Relaxed structures: Li2TaPO6

One point defect at a time was put into Li2TaPO6: O vacancy (next to 1 P); P vacancy. The perfect cell has 40 atoms. Its lattice was held, and the atoms relaxed.

Li2TaPO6 (R3), relaxed in PBEsol (Quantum ESPRESSO):
{"group": "R3", "cell": {"a": 4.914, "c": 12.719}, "sites": [["Li", "3a", 0, 0, 0.2714], ["Li", "3a", 0, 0, 0.7666], ["O", "9b", 0.0231, 0.4097, 0.7312], ["O", "9b", 0.079, 0.7141, 0.576], ["P", "3a", 0, 0, 0.9914], ["Ta", "3a", 0, 0, 0.4926]]}

A neutral O vacancy (next to 1 P) in Li2TaPO6 (R3), 40-atom cell, relaxed in PBEsol (Quantum ESPRESSO):
39
Lattice="4.9144 2.8373 -4.2398 0 5.6747 4.2398 4.9144 -2.8373 4.2398" pbc="T T T"
P 4.906 2.826 -4.132
Ta 2.483 1.414 -2.022
Ta 7.36 1.384 -2.039
Ta 4.898 5.659 -2.033
Li 4.947 2.853 -1.211
O 4.016 1.081 -0.801
O 6.918 2.958 -0.84
O 3.823 4.476 -0.811
P 2.433 4.233 0.126
P 4.899 -0.002 0.15
Li 4.913 5.676 0.747
Li 2.43 1.403 0.766
Li 7.347 1.461 0.768
O 8.268 3.203 1.105
O 3.534 -0.173 1.206
O 8.457 -0.207 1.158
O 0.502 1.265 1.166
O 5.392 1.29 1.202
O 3.27 3.137 1.189
O 2.948 5.523 1.167
O 5.768 7.414 1.152
O 5.869 4.111 1.279
Ta 4.92 2.913 2.205
Li 7.349 4.24 2.782
Li 4.967 -0.09 2.877
Li 2.431 4.274 2.967
O 4.017 -1.759 3.423
O 6.861 0.075 3.439
O 1.594 2.512 3.401
O 6.421 2.477 3.449
O 9.322 4.334 3.427
O 1.386 5.896 3.42
O 6.289 5.908 3.448
O 4.362 4.32 3.516
P 2.779 1.494 4.047
Li 4.974 2.888 5.143
O 5.98 1.212 5.402
O 3.013 2.717 5.37
O 5.768 4.61 5.438
